Relaxed structures: LaZrNi2Ge2

In LaZrNi2Ge2, every Ni atom was replaced by Co, Pd or Au. Each began in the structure of LaZrNi2Ge2, and the atoms and the lattice relaxed within its symmetry.

LaZrNi2Ge2 (P-3m1), relaxed in optPBE-vdW (VASP):
{"group": "P-3m1", "cell": {"a": 4.228, "c": 7.27}, "sites": [["Ge", "2d", "1/3", "2/3", 0.7145], ["La", "1a", 0, 0, 0], ["Ni", "2d", "1/3", "2/3", 0.3226], ["Zr", "1b", 0, 0, 0.5]]}

LaZrCo2Ge2 (P-3m1), relaxed in optPBE-vdW (VASP):
{"group": "P-3m1", "cell": {"a": 4.252, "c": 7.16}, "sites": [["Co", "2d", "1/3", "2/3", 0.3719], ["Ge", "2d", "1/3", "2/3", 0.724], ["La", "1a", 0, 0, 0], ["Zr", "1b", 0, 0, 0.5]]}

LaZrPd2Ge2 (P-3m1), relaxed in optPBE-vdW (VASP):
{"group": "P-3m1", "cell": {"a": 4.434, "c": 7.23}, "sites": [["Ge", "2d", "1/3", "2/3", 0.7206], ["La", "1a", 0, 0, 0], ["Pd", "2d", "1/3", "2/3", 0.3166], ["Zr", "1b", 0, 0, 0.5]]}

LaZrAu2Ge2 (P-3m1), relaxed in PBEsol (our DFT code):
{"group": "P-3m1", "cell": {"a": 4.397, "c": 7.373}, "sites": [["Au", "2d", "1/3", "2/3", 0.311], ["Ge", "2d", "1/3", "2/3", 0.7429], ["La", "1a", 0, 0, 0], ["Zr", "1b", 0, 0, 0.5]]}

LaZrAu2Ge2 (P-3m1), relaxed in optPBE-vdW (VASP):
{"group": "P-3m1", "cell": {"a": 4.471, "c": 7.526}, "sites": [["Au", "2d", "1/3", "2/3", 0.3132], ["Ge", "2d", "1/3", "2/3", 0.7476], ["La", "1a", 0, 0, 0], ["Zr", "1b", 0, 0, 0.5]]}

LaZrAu2Ge2 (P-3m1), relaxed in HSE06 (our DFT code):
{"group": "P-3m1", "cell": {"a": 4.422, "c": 7.484}, "sites": [["Au", "2d", "1/3", "2/3", 0.3135], ["Ge", "2d", "1/3", "2/3", 0.7416], ["La", "1a", 0, 0, 0], ["Zr", "1b", 0, 0, 0.5]]}

LaZrPd2Ge2 (P-3m1), held on the lattice of LaZrNi2Ge2, relaxed in r2SCAN (our DFT code):
{"group": "P-3m1", "cell": {"a": 4.189, "c": 7.258}, "sites": [["Ge", "2d", "1/3", "2/3", 0.7232], ["La", "1a", 0, 0, 0], ["Pd", "2d", "1/3", "2/3", 0.3081], ["Zr", "1b", 0, 0, 0.5]]}

LaZrPd2Ge2 (P-3m1), held on the lattice of LaZrNi2Ge2, relaxed in PBEsol (our DFT code):
{"group": "P-3m1", "cell": {"a": 4.168, "c": 7.133}, "sites": [["Ge", "2d", "1/3", "2/3", 0.7235], ["La", "1a", 0, 0, 0], ["Pd", "2d", "1/3", "2/3", 0.3074], ["Zr", "1b", 0, 0, 0.5]]}

LaZrPd2Ge2 (P-3m1), held on the lattice of LaZrNi2Ge2, relaxed in optPBE-vdW (VASP):
{"group": "P-3m1", "cell": {"a": 4.228, "c": 7.269}, "sites": [["Ge", "2d", "1/3", "2/3", 0.7267], ["La", "1a", 0, 0, 0], ["Pd", "2d", "1/3", "2/3", 0.308], ["Zr", "1b", 0, 0, 0.5]]}
